Relaxed structures: GaAlSb2

In GaAlSb2, a fraction x of the Al atoms was replaced by In. Every composition used one cell of 12 atoms with 3 of these sites, and the atoms and the lattice relaxed.

GaAlSb2 (Cm), relaxed in r2SCAN (VASP) (doubtful: the cells may differ in a second way, such as a distortion that only some of them made, so their differences needn't come from the stated change):
{"group": "Cm", "cell": {"a": 5.973, "b": 5.661, "c": 5.929, "beta": 113.5}, "sites": [["Al", "2a", 0.0277, 0.5, 0.0335], ["Ga", "2a", 0.0943, 0, 0.589], ["Sb", "2a", 0.0412, 0, 0.0756], ["Sb", "2a", 0.0868, 0.5, 0.552]]}

GaAlSb2 (Cm), relaxed in PBEsol (VASP) (doubtful: the cells may differ in a second way, such as a distortion that only some of them made, so their differences needn't come from the stated change):
{"group": "Cm", "cell": {"a": 5.951, "b": 5.638, "c": 5.894, "beta": 114.49}, "sites": [["Al", "2a", 0.0361, 0.5, 0.0314], ["Ga", "2a", 0.0872, 0, 0.5919], ["Sb", "2a", 0.047, 0, 0.0795], ["Sb", "2a", 0.0797, 0.5, 0.5472]]}

Ga3Al2InSb6 (Cm), relaxed in r2SCAN (VASP) (doubtful: the cells may differ in a second way, such as a distortion that only some of them made, so their differences needn't come from the stated change):
{"group": "Cm", "cell": {"a": 6.296, "b": 16.755, "c": 6.23, "beta": 117.6}, "sites": [["Al", "4b", 0.3411, 0.3364, 0.8464], ["Ga", "2a", 0.4217, 0.5, 0.418], ["Ga", "4b", 0.4215, 0.1675, 0.4178], ["In", "2a", 0.3816, 0, 0.89], ["Sb", "2a", 0.446, 0.5, 0.9836], ["Sb", "2a", 0.4973, 0, 0.4575], ["Sb", "4b", 0.0094, 0.1655, 0.4928], ["Sb", "4b", 0.4796, 0.1783, 0.9935]]}

Ga3AlIn2Sb6 (Cm), relaxed in r2SCAN (VASP) (doubtful: the cells may differ in a second way, such as a distortion that only some of them made, so their differences needn't come from the stated change):
{"group": "Cm", "cell": {"a": 6.339, "b": 17.024, "c": 6.367, "beta": 119.8}, "sites": [["Al", "2a", 0.157, 0.5, 0.1573], ["Ga", "2a", 0.0887, 0, 0.5828], ["Ga", "4b", 0.0907, 0.3336, 0.5891], ["In", "4b", 0.1202, 0.1694, 0.126], ["Sb", "2a", 0.0009, 0.5, 0.5108], ["Sb", "2a", 0.0012, 0, 0.9878], ["Sb", "4b", 0.0095, 0.1676, 0.5407], ["Sb", "4b", 0.0307, 0.3432, 0.9999]]}

Ga3AlIn2Sb6 (Cm), relaxed in PBEsol (VASP) (doubtful: the cells may differ in a second way, such as a distortion that only some of them made, so their differences needn't come from the stated change):
{"group": "Cm", "cell": {"a": 6.285, "b": 16.973, "c": 6.243, "beta": 119.45}, "sites": [["Al", "2a", 0.0016, 0.5, 0.1504], ["Ga", "2a", 0.4945, 0, 0.5925], ["Ga", "4b", 0.4977, 0.3335, 0.5875], ["In", "4b", 0.0064, 0.1699, 0.1197], ["Sb", "2a", 0.0084, 0, 0.5154], ["Sb", "2a", 0.488, 0.5, 0.996], ["Sb", "4b", 0.0281, 0.3329, 0.5391], ["Sb", "4b", 0.4716, 0.1574, 0.0016]]}

GaInSb2 (Cm), relaxed in r2SCAN (VASP):
{"group": "Cm", "cell": {"a": 6.36, "b": 5.762, "c": 6.339, "beta": 118.14}, "sites": [["Ga", "2a", 0.0052, 0.5, 0.4109], ["In", "2a", 0.4872, 0, 0.8636], ["Sb", "2a", 0.036, 0, 0.0168], ["Sb", "2a", 0.4716, 0.5, 0.4587]]}
